Relaxed structures: Bi2Sb4SeTe8

In Bi2Sb4SeTe8, every Sb atom was replaced by Sc, As or In. Each began in the structure of Bi2Sb4SeTe8, and the atoms and the lattice relaxed within its symmetry.

Bi2Sc4SeTe8 (Cm), relaxed in PBE+D3(BJ) (VASP):
{"group": "Cm", "cell": {"a": 21.793, "b": 4.127, "c": 11.042, "beta": 115.45}, "sites": [["Bi", "2a", 0.3947, 0, 0.7889], ["Bi", "2a", 0.4359, 0.5, 0.2125], ["Sc", "2a", 0.0711, 0, 0.8132], ["Sc", "2a", 0.1011, 0.5, 0.1808], ["Sc", "2a", 0.236, 0.5, 0.8096], ["Sc", "2a", 0.2603, 0, 0.1844], ["Se", "2a", 0.3027, 0.5, 0.6528], ["Te", "2a", 0.0075, 0, 0.0014], ["Te", "2a", 0.0369, 0.5, 0.3663], ["Te", "2a", 0.1463, 0, 0.6556], ["Te", "2a", 0.1669, 0.5, 0.9959], ["Te", "2a", 0.1871, 0, 0.3439], ["Te", "2a", 0.3232, 0, 0.9956], ["Te", "2a", 0.3466, 0.5, 0.3529], ["Te", "2a", 0.4837, 0, 0.6462]]}

Bi2As4SeTe8 (Cm), relaxed in PBE+D3(BJ) (VASP):
{"group": "Cm", "cell": {"a": 21.587, "b": 4.132, "c": 10.779, "beta": 116.59}, "sites": [["As", "2a", 0.2389, 0.5, 0.8043], ["As", "2a", 0.267, 0, 0.196], ["As", "2a", 0.3963, 0, 0.8049], ["As", "2a", 0.4285, 0.5, 0.2], ["Bi", "2a", 0.0665, 0, 0.8025], ["Bi", "2a", 0.1047, 0.5, 0.2021], ["Se", "2a", 0.2045, 0, 0.3558], ["Te", "2a", 0.0181, 0.5, 0.3703], ["Te", "2a", 0.1509, 0, 0.631], ["Te", "2a", 0.1753, 0.5, 0.0034], ["Te", "2a", 0.3087, 0.5, 0.6433], ["Te", "2a", 0.3334, 0, 0.003], ["Te", "2a", 0.3545, 0.5, 0.356], ["Te", "2a", 0.4593, 0, 0.6256], ["Te", "2a", 0.4932, 0.5, 0.0017]]}

Bi2In4SeTe8 (Cm), relaxed in PBE+D3(BJ) (VASP):
{"group": "Cm", "cell": {"a": 22.218, "b": 4.298, "c": 10.904, "beta": 117.29}, "sites": [["Bi", "2a", 0.3965, 0, 0.7963], ["Bi", "2a", 0.433, 0.5, 0.2005], ["In", "2a", 0.0679, 0, 0.8017], ["In", "2a", 0.1037, 0.5, 0.2002], ["In", "2a", 0.236, 0.5, 0.7869], ["In", "2a", 0.2661, 0, 0.2032], ["Se", "2a", 0.3084, 0.5, 0.6415], ["Te", "2a", 0.0058, 0, 0.0013], ["Te", "2a", 0.0304, 0.5, 0.3705], ["Te", "2a", 0.1429, 0, 0.6401], ["Te", "2a", 0.1642, 0.5, 0.0001], ["Te", "2a", 0.192, 0, 0.3624], ["Te", "2a", 0.3204, 0, 0.9928], ["Te", "2a", 0.3568, 0.5, 0.3673], ["Te", "2a", 0.4759, 0, 0.6351]]}

Bi2As4SeTe8 (Cm), held on the lattice of Bi2Sb4SeTe8, relaxed in r2SCAN+D3(BJ) (VASP):
{"group": "Cm", "cell": {"a": 22.32, "b": 4.292, "c": 11.428, "beta": 115.81}, "sites": [["As", "2a", 0.243, 0.5, 0.8149], ["As", "2a", 0.2602, 0, 0.1864], ["As", "2a", 0.3982, 0, 0.8244], ["As", "2a", 0.4233, 0.5, 0.1939], ["Bi", "2a", 0.0647, 0, 0.808], ["Bi", "2a", 0.1015, 0.5, 0.1852], ["Se", "2a", 0.2013, 0, 0.3268], ["Te", "2a", 0.0079, 0.5, 0.34], ["Te", "2a", 0.1616, 0, 0.6595], ["Te", "2a", 0.1725, 0.5, 0.0034], ["Te", "2a", 0.3176, 0.5, 0.6765], ["Te", "2a", 0.3346, 0, 0.997], ["Te", "2a", 0.3488, 0.5, 0.3305], ["Te", "2a", 0.465, 0, 0.6502], ["Te", "2a", 0.4995, 0.5, 0.0033]]}

Bi2As4SeTe8 (Cm), held on the lattice of Bi2Sb4SeTe8, relaxed in PBE+D3(BJ) (VASP):
{"group": "Cm", "cell": {"a": 22.271, "b": 4.284, "c": 11.115, "beta": 116.5}, "sites": [["As", "2a", 0.0745, 0, 0.8043], ["As", "2a", 0.101, 0.5, 0.1854], ["As", "2a", 0.2361, 0.5, 0.8109], ["As", "2a", 0.2577, 0, 0.1875], ["Bi", "2a", 0.3964, 0, 0.8059], ["Bi", "2a", 0.434, 0.5, 0.1944], ["Se", "2a", 0.2982, 0.5, 0.662], ["Te", "2a", 0.0042, 0, 0.9977], ["Te", "2a", 0.0387, 0.5, 0.3613], ["Te", "2a", 0.1492, 0, 0.6586], ["Te", "2a", 0.1663, 0.5, 0.9984], ["Te", "2a", 0.1858, 0, 0.338], ["Te", "2a", 0.3269, 0, 0.998], ["Te", "2a", 0.3427, 0.5, 0.3506], ["Te", "2a", 0.4884, 0, 0.6469]]}
